Relaxed structures: Fe3Co3Ni2

The amount of Pt in Fe3Co3Ni2 was varied, by putting it in place of one Ni atom in cells of 32 and 16 atoms. In each cell the atoms and the lattice relaxed.

Fe3Co3Ni2 (R-3m), spin-polarized, relaxed in PBEsol:
{"group": "R-3m", "cell": {"a": 2.464, "c": 48.577}, "sites": [["Co", "3b", 0, 0, 0.5], ["Co", "6c", 0, 0, 0.3748], ["Fe", "3a", 0, 0, 0], ["Fe", "6c", 0, 0, 0.2498], ["Ni", "6c", 0, 0, 0.1254]]}

Pt substituting for Ni in Fe3Co3Ni2 (R-3m), 12.5% Pt, spin-polarized, relaxed in r2SCAN:
{"group": "R3m", "cell": {"a": 5.066, "c": 49.064}, "sites": [["Co", "3a", 0, 0, 0.3751], ["Co", "3a", 0, 0, 0.4994], ["Co", "3a", 0, 0, 0.6261], ["Co", "9b", 0.1668, 0.3335, 0.7084], ["Co", "9b", 0.1675, 0.335, 0.9589], ["Co", "9b", 0.1703, 0.3407, 0.8321], ["Fe", "3a", 0, 0, 0.0002], ["Fe", "3a", 0, 0, 0.2496], ["Fe", "3a", 0, 0, 0.7503], ["Fe", "9b", 0.0004, 0.5002, 0.0004], ["Fe", "9b", 0.0047, 0.5023, 0.2508], ["Fe", "9b", 0.1668, 0.3337, 0.0835], ["Ni", "3a", 0, 0, 0.1244], ["Ni", "9b", 0.0003, 0.5002, 0.1248], ["Ni", "9b", 0.1668, 0.3335, 0.2079], ["Pt", "3a", 0, 0, 0.8747]]}

Pt substituting for Ni in Fe3Co3Ni2 (R-3m), 12.5% Pt, spin-polarized, relaxed in PBEsol:
{"group": "R3m", "cell": {"a": 4.974, "c": 48.755}, "sites": [["Co", "3a", 0, 0, 0.3739], ["Co", "3a", 0, 0, 0.5007], ["Co", "3a", 0, 0, 0.6251], ["Co", "9b", 0.0001, 0.5, 0.6251], ["Co", "9b", 0.001, 0.5005, 0.3743], ["Co", "9b", 0.0057, 0.5028, 0.5012], ["Fe", "3a", 0, 0, 0.25], ["Fe", "3a", 0, 0, 0.7499], ["Fe", "3a", 0, 0, 0.9997], ["Fe", "9b", 0.0003, 0.5002, 0.2501], ["Fe", "9b", 0.1668, 0.3335, 0.333], ["Fe", "9b", 0.1695, 0.339, 0.0823], ["Ni", "3a", 0, 0, 0.8756], ["Ni", "9b", 0.0001, 0.5, 0.1255], ["Ni", "9b", 0.1669, 0.3337, 0.2086], ["Pt", "3a", 0, 0, 0.1252]]}

Pt substituting for Ni in Fe3Co3Ni2 (R-3m), 25% Pt, spin-polarized, relaxed in r2SCAN (doubtful: two programs disagree under PBEsol):
16
Lattice="1.2903 2.2349 0 -1.2903 2.2349 0 1.2903 -0.745 32.3378" pbc="T T T"
Co 0 1.49 1.815
Fe 0 2.98 3.834
Pt 1.29 2.235 6.077
Co 0 1.49 8.307
Ni 0 2.98 10.281
Fe 1.29 2.235 12.278
Co 0 1.49 14.287
Fe 1.29 0.745 16.259
Co 1.29 2.235 18.23
Fe 0 1.49 20.238
Ni 1.29 0.745 22.225
Co 1.29 2.235 24.221
Ni 0 1.49 26.218
Fe 1.29 0.745 28.204
Co 1.29 2.235 30.212
Fe 0 1.49 32.184

Pt substituting for Ni in Fe3Co3Ni2 (R-3m), 25% Pt, spin-polarized, relaxed in PBEsol (doubtful: two programs disagree under PBEsol):
16
Lattice="1.2608 2.1838 0 -1.2608 2.1838 0 1.2608 -0.7279 32.4197" pbc="T T T"
Co 0 1.456 1.836
Fe 0 2.912 3.845
Pt 1.261 2.184 6.093
Co 0 1.456 8.325
Ni 0 2.912 10.295
Fe 1.261 2.184 12.302
Co 0 1.456 14.311
Fe 1.261 0.728 16.3
Co 1.261 2.184 18.289
Fe 0 1.456 20.299
Ni 1.261 0.728 22.301
Co 1.261 2.184 24.285
Ni 0 1.456 26.268
Fe 1.261 0.728 28.271
Co 1.261 2.184 30.28
Fe 0 1.456 32.268
